Crystal record: Pb4Sn2S2TeSe3 (C2)

This crystal was built from Pb2SnSSe2 (Imm2; itself made from PbSe by substitution) by replacing 25% of the Se by Te in an ordered pattern.

Method
The DFT code relaxed the cell in r2SCAN, with the DFT code's soft PAW datasets, plane waves to 500 eV, Gaussian smearing of 0.02 eV. A copy was also relaxed with the hybrid HSE06, PBEsol and the machine-learned potential PET-OMat-S.

Computing times, on virtual CPUs of a shared AMD EPYC server
Method | k-points | One run
r2SCAN | 4×4×4 | 2 min on 1 CPU
PBEsol | 4×4×4 | 74 s on 1 CPU
r2SCAN+SOC | 4×4×4 | 5.4 min on 8 CPUs
HSE12 | 2×2×2 | 95 s on 1 CPU
HSE06 | 2×2×2 | 85 s on 1 CPU
PET-OMat-S | n/a | under 1 s on 1 CPU
One run is the wall time to compute the 12-atom cell from scratch, at fixed geometry with those k-points, plus any analysis of its bands, orbitals and charges, which differs between methods. Semilocal runs correct the energies, forces and stresses of HSE12 and HSE06 for a coarse k-mesh, and a single run's time leaves them out.

Spin-orbit coupling is left out of the properties listed below, though the crystal holds Pb and Te. The formation energy's elemental references include the S8 molecule. The HSE06 k-mesh is coarse, which can put its gap about 0.05 eV off.

Structure
The crystal is monoclinic (C2). Its primitive cell in POSCAR format:
Pb4Sn2S2TeSe3
1.0
4.3112 6.1255 0
4.3172 -6.1298 0
-2.1556 -3.0628 -6.5851
S Te Se Sn Pb
2 1 3 2 4
Direct
0.5871 0.75 0.6743
0.0889 0.25 0.6778
0.2627 0.75 0.0254
0.7684 0.25 0.0369
0.923 0.75 0.3459
0.4163 0.25 0.3327
0.1605 0.4879 0.3415
0.681 0.0121 0.3415
0.9784 0.0076 0.9673
0.4889 0.4924 0.9673
0.3282 0.9961 0.6447
0.8164 0.5039 0.6447

Sn has 2 S at 3.02 to 3.14, 3 Se at 2.88 to 3.08 and 1 Te at 3.07 Å.

Properties
Property | r2SCAN | HSE06 | PBEsol | PET-OMat-S
Band gap (eV) | 0.36 | 0.51 | 0.00 | n/a
Formation energy (eV/atom) | −0.544 | −0.479 | −0.468 | −0.476
Volume per atom (Å³) | 29.01 | 28.90 | 27.58 | 29.36

In r2SCAN the conduction edge is mainly Pb p and Sn p.

Stability
The polar vibrations of monochalcogenides of Ge, Sn or Pb are sensitive to the pseudopotential, the basis and, with a narrow gap or none, the k-mesh. Under one functional, two programs can differ on them by tens of cm⁻¹, and even on whether the cell is stable, so a difference between methods needn't come from the functional. At 0 K, r2SCAN finds it unstable, with imaginary vibration at the zone centre (down to 55i cm⁻¹).